Relaxed structures: BiSbSTe2

The amount of As in a sheet of BiSbSTe2 was varied, by putting it in place of one Te atom (next to 3 Sb) in cells of 35, 20 and 10 atoms. In each cell the atoms and the in-plane lattice relaxed.

As substituting for Te (next to 3 Sb) in a sheet of BiSbSTe2, 7.14% As, spin-polarized, relaxed in PBEsol (VASP):
35
Lattice="-10.357 3.5878 0 2.0714 -10.7633 0 0 0 19.9155" pbc="T T F"
Te 0 -4.784 6.444
Te -2.081 -8.366 6.483
Te -8.28 -4.794 6.48
Te -4.155 -4.783 6.48
Te -6.214 -1.207 6.483
Te -2.062 -1.19 6.483
Te -8.279 2.402 6.48
Bi 0.008 -9.555 8.298
Bi -6.214 -5.98 8.316
Bi -2.057 -5.974 8.307
Bi -8.298 -2.382 8.307
Bi -4.136 -2.405 8.298
Bi -0.002 -2.407 8.307
Bi -6.229 1.196 8.298
S -4.119 -7.184 10.038
S -0.017 -7.154 10.041
S -6.219 -3.563 10.038
S -2.044 -3.583 10.041
S -8.295 -0.026 10.041
S -0.019 -0.017 10.038
S -4.143 0 10.084
Sb -2.046 -8.365 11.675
Sb 0 -4.784 11.687
Sb -6.233 -1.177 11.675
Sb -2.079 -1.221 11.675
Sb -8.165 -4.854 11.798
Sb -4.264 -4.853 11.798
Sb -8.285 2.531 11.798
As -6.214 -5.98 13.313
Te 0.013 -9.588 13.43
Te -2.093 -5.985 13.434
Te -8.27 -2.408 13.434
Te -4.167 -2.392 13.43
Te 0.006 -2.37 13.434
Te -6.202 1.218 13.43

As substituting for Te (next to 3 Sb) in a sheet of BiSbSTe2, 12.5% As, spin-polarized, relaxed in PBEsol (VASP):
20
Lattice="8.2511 0 0 -4.1255 7.1456 0 0 0 19.9155" pbc="T T F"
Te -0.011 2.388 6.461
Te 4.136 2.388 6.461
Te -2.063 5.942 6.461
Te 2.063 5.955 6.466
Bi 2.063 1.191 8.261
Bi 6.188 1.211 8.308
Bi -0.017 4.754 8.308
Bi 4.143 4.754 8.308
S -2.063 3.573 9.982
S 0.022 0.013 10.07
S 4.104 0.013 10.07
S 2.063 3.548 10.07
Sb 2.063 5.955 11.686
Sb 0.096 2.326 11.778
Sb 4.029 2.326 11.778
Sb -2.063 6.066 11.778
As 2.063 1.191 13.295
Te 6.188 1.165 13.446
Te 0.022 4.777 13.446
Te 4.103 4.777 13.446

As substituting for Te (next to 3 Sb) in a sheet of BiSbSTe2, 25% As, relaxed in PBEsol (VASP):
10
Lattice="0 7.0752 0 -4.0672 0 0 0 0 19.9155" pbc="T T F"
Te 0 2.391 6.407
Te -2.034 5.901 6.418
Bi -2.034 1.223 8.267
Bi 0 4.72 8.303
S -2.034 3.492 10.001
S 0 0.035 10.065
Sb -2.034 5.981 11.78
Sb 0 2.233 11.882
As -2.034 1.136 13.327
Te 0 4.727 13.493
